Relaxed structures: CsLiTeBr4Cl2

In CsLiTeBr4Cl2, every Cs atom was replaced by K or Rb. Each began in the structure of CsLiTeBr4Cl2, and the atoms and the lattice relaxed within its symmetry.

KLiTeBr4Cl2 (C2), relaxed in HSE06 (VASP):
{"group": "C2", "cell": {"a": 6.879, "b": 12.059, "c": 7.235, "beta": 91.52}, "sites": [["Br", "4c", 0.1229, 0.499, 0.2804], ["Br", "4c", 0.1703, 0.8142, 0.2776], ["Cl", "4c", 0.183, 0.1804, 0.3109], ["K", "2a", 0, 0.0242, 0], ["Li", "2b", 0, 0.3235, 0.5], ["Te", "2b", 0, 0.6652, 0.5]]}

RbLiTeBr4Cl2 (C2), relaxed in r2SCAN (GPAW):
{"group": "C2", "cell": {"a": 6.85, "b": 12.031, "c": 7.514, "beta": 91.91}, "sites": [["Br", "4c", 0.1195, 0.497, 0.2849], ["Br", "4c", 0.1677, 0.8144, 0.2829], ["Cl", "4c", 0.1782, 0.1804, 0.3192], ["Li", "2b", 0, 0.3256, 0.5], ["Rb", "2a", 0, 0.026, 0], ["Te", "2b", 0, 0.6647, 0.5]]}

RbLiTeBr4Cl2 (C2), relaxed in HSE06 (VASP):
{"group": "C2", "cell": {"a": 6.888, "b": 12.116, "c": 7.619, "beta": 91.87}, "sites": [["Br", "4c", 0.1182, 0.4992, 0.2897], ["Br", "4c", 0.1679, 0.8131, 0.2885], ["Cl", "4c", 0.1819, 0.1809, 0.3215], ["Li", "2b", 0, 0.3235, 0.5], ["Rb", "2a", 0, 0.0255, 0], ["Te", "2b", 0, 0.6648, 0.5]]}

RbLiTeBr4Cl2 (C2), held on the lattice of CsLiTeBr4Cl2, relaxed in PBEsol (GPAW):
{"group": "C2", "cell": {"a": 6.769, "b": 11.963, "c": 7.945, "beta": 92.41}, "sites": [["Br", "4c", 0.1249, 0.4975, 0.2984], ["Br", "4c", 0.1674, 0.8169, 0.2983], ["Cl", "4c", 0.1753, 0.1785, 0.3252], ["Li", "2b", 0, 0.3239, 0.5], ["Rb", "2a", 0, 0.0262, 0], ["Te", "2b", 0, 0.6643, 0.5]]}

RbLiTeBr4Cl2 (C2), held on the lattice of CsLiTeBr4Cl2, relaxed in HSE06 (VASP):
{"group": "C2", "cell": {"a": 6.896, "b": 12.173, "c": 8.076, "beta": 92.27}, "sites": [["Br", "4c", 0.1223, 0.501, 0.3018], ["Br", "4c", 0.1655, 0.8142, 0.3014], ["Cl", "4c", 0.1816, 0.1787, 0.3286], ["Li", "2b", 0, 0.321, 0.5], ["Rb", "2a", 0, 0.0266, 0], ["Te", "2b", 0, 0.6646, 0.5]]}
